Relaxed structures: YIn3

In YIn3, every In atom was replaced by Pt or Pb. Each began in the structure of YIn3, and the atoms and the lattice relaxed within its symmetry.

YPt3 (Pm-3m), relaxed in LDA (Quantum ESPRESSO):
{"group": "Pm-3m", "cell": {"a": 4.031}, "sites": [["Pt", "3c", 0, 0.5, 0.5], ["Y", "1a", 0, 0, 0]]}

YPb3 (Pm-3m), held on the lattice of YIn3, relaxed in PBEsol (VASP):
{"group": "Pm-3m", "cell": {"a": 4.567}, "sites": [["Pb", "3c", 0, 0.5, 0.5], ["Y", "1a", 0, 0, 0]]}

YPb3 (Pm-3m), held on the lattice of YIn3, relaxed in LDA (Quantum ESPRESSO):
{"group": "Pm-3m", "cell": {"a": 4.51}, "sites": [["Pb", "3c", 0, 0.5, 0.5], ["Y", "1a", 0, 0, 0]]}
